Orthorhombic Ru4CoCu3Al8 from first principles

Ru4CoCu3Al8 was modelled from Ru4NiCu3Al8 (Amm2; itself made from RuAl by substitution) by replacing Ni by Co.

Method
VASP relaxed the cell in r2SCAN, with PBE PAW potentials (Al, Co, Cu, Ru_pv), a 500 eV cutoff, Gaussian smearing of 0.1 eV. A copy was also relaxed with PBEsol (VASP) and the machine-learned potential PET-OMat-S.

Computing times, on virtual CPUs of a shared Intel Xeon server
Method | k-points | One run
r2SCAN (VASP) | 11×6×6 | 7.1 min on 16 CPUs
PBEsol (VASP) | 11×6×6 | 2.2 min on 12 CPUs
PET-OMat-S | n/a | under 1 s on 1 CPU
One run is the wall time to compute the 16-atom cell from scratch, at fixed geometry with those k-points, plus any analysis of its bands, orbitals and charges, which differs between methods.

The properties listed below are for a state with no moment on Co. The density of states is a broadened average over interpolated bands, and can be 20% or more from the value at the Fermi level itself.

Structure
The crystal is orthorhombic (Amm2). Its primitive cell in POSCAR format:
Ru4CoCu3Al8
1.0
0 -2.9998 0
0 0 5.8751
-11.7328 0 -2.9376
Al Co Cu Ru
8 1 3 4
Direct
0 0.0026 0.4972
0 0.4946 0.4972
0 0.6326 0.7443
0 0.7504 0.0017
0 0.8844 0.2573
0 0.1117 0.7443
0 0.2513 0.0017
0 0.3729 0.2573
0.5 0.1856 0.3712
0.5 0.435 0.8701
0.5 0.5648 0.1296
0.5 0.0643 0.1287
0.5 0.8106 0.6212
0.5 0.313 0.626
0.5 0.6849 0.3699
0.5 0.9411 0.8822

Properties
Property | Method and value
Formation energy (eV/atom) | r2SCAN gives −0.577, PBEsol gives −0.527, PET-OMat-S gives −0.522
Volume per atom (Å³) | r2SCAN gives 12.92, PBEsol gives 12.88, PET-OMat-S gives 13.25
Bulk modulus (GPa) | PET-OMat-S gives 156
Density of states within 0.4 eV of E_F (states/eV per atom) | r2SCAN gives 0.37, PBEsol gives 0.42

It has no band gap in r2SCAN.

Stability
At 0 K, PET-OMat-S finds no imaginary vibration in a supercell of 32 atoms.